Relaxed structures: HfTi3N4

Films of HfTi3N4 with (010) faces were cut to different thicknesses. Each has the bulk's composition, and bare surfaces. Indices refer to the conventional cell of the ordered crystal (C2/m). On the cubic axes of the simpler crystal in which Ti and Hf aren't told apart, (010) is of the type {110}. The in-plane lattice was held at the bulk's, and all atoms relaxed.

HfTi3N4 (C2/m), relaxed in PBE (VASP):
{"group": "C2/m", "cell": {"a": 10.125, "b": 3.066, "c": 5.327, "beta": 99.88}, "sites": [["Hf", "2c", 0, 0, 0.5], ["N", "4i", 0.1258, 0, 0.8791], ["N", "4i", 0.1291, 0.5, 0.3715], ["Ti", "2b", 0, 0.5, 0], ["Ti", "4i", 0.2467, 0, 0.2387]]}

The (010) surface of HfTi3N4 (C2/m), 4.6 Å film, relaxed in PBE (VASP):
24
Lattice="5.3274 -0.0004 0 -1.7363 9.9753 0 0 0 16.0645" pbc="T T F"
N 1.689 1.255 6.543
N -0.041 3.722 6.54
Hf 1.796 4.987 6.513
N 3.632 6.253 6.54
N 1.902 8.719 6.543
Ti 0 0 6.695
Ti 3.621 2.586 6.684
Ti -0.03 7.389 6.684
Hf 2.664 0 8.032
N 4.459 1.297 8.032
Ti 0.91 2.451 8.032
N 2.655 3.778 8.032
Ti -0.868 4.988 8.032
N 0.936 6.197 8.032
Ti 2.681 7.524 8.032
N -0.868 8.678 8.032
Ti 0 0 9.37
Ti 3.621 2.586 9.38
Ti -0.03 7.389 9.38
N 1.689 1.255 9.522
N -0.041 3.722 9.524
N 3.632 6.253 9.524
N 1.902 8.719 9.522
Hf 1.796 4.987 9.552

The (010) surface of HfTi3N4 (C2/m), 6.1 Å film, relaxed in PBE (VASP):
32
Lattice="5.3274 -0.0004 0 -1.7363 9.9753 0 0 0 17.5967" pbc="T T F"
N 1.726 1.283 6.547
Hf 1.796 4.987 6.505
N 1.865 8.692 6.547
N -0.038 3.726 6.564
N 3.629 6.249 6.564
Ti 0 0 6.721
Ti 3.555 2.536 6.715
Ti 0.036 7.439 6.715
Ti 0.854 2.487 7.94
Ti 2.737 7.488 7.94
Hf 2.664 0 7.962
N 4.465 1.267 7.989
N 2.669 3.743 7.978
Ti -0.868 4.988 7.964
N 0.922 6.232 7.978
N -0.874 8.708 7.989
Ti 0 0 9.633
N 1.79 1.244 9.618
N -0.005 3.72 9.608
Hf 1.796 4.987 9.634
N 3.597 6.255 9.608
N 1.801 8.731 9.618
Ti 3.605 2.501 9.657
Ti -0.014 7.474 9.657
Ti 0.904 2.452 10.882
Ti -0.868 4.988 10.875
Ti 2.687 7.523 10.882
N 4.497 1.261 11.032
N 2.733 3.704 11.049
N 0.858 6.271 11.049
N -0.906 8.713 11.032
Hf 2.664 0 11.092

The (010) surface of HfTi3N4 (C2/m), 7.7 Å film, relaxed in PBE (VASP):
40
Lattice="5.3274 -0.0004 0 -1.7363 9.9753 0 0 0 19.1289" pbc="T T F"
N 1.732 1.284 6.546
Hf 1.796 4.987 6.481
N 1.859 8.691 6.546
N -0.031 3.733 6.571
N 3.622 6.242 6.571
Ti 0 0 6.728
Ti 3.523 2.536 6.712
Ti 0.068 7.439 6.712
Ti 0.852 2.475 7.908
Ti -0.868 4.988 7.915
Ti 2.74 7.5 7.908
Hf 2.664 0 7.956
N 4.458 1.272 8.004
N 2.67 3.744 8
N 0.921 6.231 8
N -0.867 8.703 8.004
Ti 0 0 9.564
N 1.757 1.284 9.564
Ti 3.601 2.518 9.564
N -0.023 3.725 9.564
Hf 1.796 4.987 9.564
N 3.614 6.25 9.564
Ti -0.01 7.456 9.564
N 1.834 8.691 9.564
N 4.458 1.272 11.125
N 2.67 3.744 11.129
N 0.921 6.231 11.129
N -0.867 8.703 11.125
Hf 2.664 0 11.173
Ti 0.852 2.475 11.221
Ti -0.868 4.988 11.214
Ti 2.74 7.5 11.221
Ti 0 0 12.401
Ti 3.523 2.536 12.417
Ti 0.068 7.439 12.417
N 1.732 1.284 12.583
N -0.031 3.733 12.558
Hf 1.796 4.987 12.648
N 3.622 6.242 12.558
N 1.859 8.691 12.583
